Computed properties of Mg2Cd3SeSTe3 (C2221)

This crystal was derived from Mg2Cd3Se2Te3 (I-4m2; itself made from CdTe by substitution) by replacing 50% of the Se by S in an ordered pattern.

VASP relaxed the cell in HSE06, with PBE PAW potentials (Mg, S, Se, Cd, Te_GW), a 450 eV cutoff, Gaussian smearing of 0.02 eV, 25% exact exchange screened at 0.2 1/Å, and energies, forces and stresses corrected to twice the k-points along each axis by r2SCAN's change. A copy was also relaxed with r2SCAN (VASP) and the machine-learned potential SevenNet-0.

Computing times, on virtual CPUs of a shared Intel Xeon server
Method | k-points | One run
HSE06 (VASP) | 2×2×2 | 7.4 min on 16 CPUs
r2SCAN (VASP) | 3×3×3 | 4.1 min on 4 CPUs
r2SCAN+D3(BJ) (VASP) | 3×3×3 | 13 min on 2 CPUs
TASK (VASP) | 3×3×3 | 6.9 min on 2 CPUs
DD-r2SCANH (VASP) | 2×2×2 | 3.6 min on 16 CPUs
SevenNet-0 | n/a | under 1 s on 1 CPU
One run is the wall time to compute the 20-atom cell from scratch, at fixed geometry with those k-points, plus any analysis of its bands, orbitals and charges, which differs between methods. One run of DD-r2SCANH (VASP) leaves out the run for its permittivity. Semilocal runs correct the energies, forces and stresses of HSE06 (VASP) for a coarse k-mesh, and a single run's time leaves them out.

Spin-orbit coupling is left out of the properties listed below, though the crystal holds Te. The formation energy's elemental references include the S8 molecule. The HSE06 k-mesh is coarse, which can put its gap about 0.1 eV off.

Orthorhombic, C2221 (No. 20), with a = 6.310 Å, b = 31.365 Å, c = 6.309 Å
Mg 8c (0.249, 0.1970, 0.004)
S 4b (0, 0.4556, 1/4)
Se 4b (0, 0.0449, 1/4)
Cd 8c (0.244, 0.4103, 0.009), 4a (0.261, 0, 0)
Te 4b (0, 0.2508, 1/4), 4b (0, 0.1450, 3/4), 4b (0, 0.6441, 1/4)

At 0 K, SevenNet-0 finds no imaginary vibration in a supercell of 80 atoms.

Property | Method and value
Band gap (eV) | HSE06 gives 2.03, r2SCAN gives 1.66
Formation energy (eV/atom) | HSE06 gives −0.814, r2SCAN gives −0.828, SevenNet-0 gives −0.706
Volume per atom (Å³) | HSE06 gives 31.22, r2SCAN gives 31.18, SevenNet-0 gives 32.04
Bulk modulus (GPa) | SevenNet-0 gives 40

In HSE06 the gap is direct in this ordered cell; the valence edge is mainly Te p. TASK in the program VASP disagrees on the band gap, giving 2.61 eV. PBEsol in the program VASP disagrees on the band gap, giving 1.15 eV.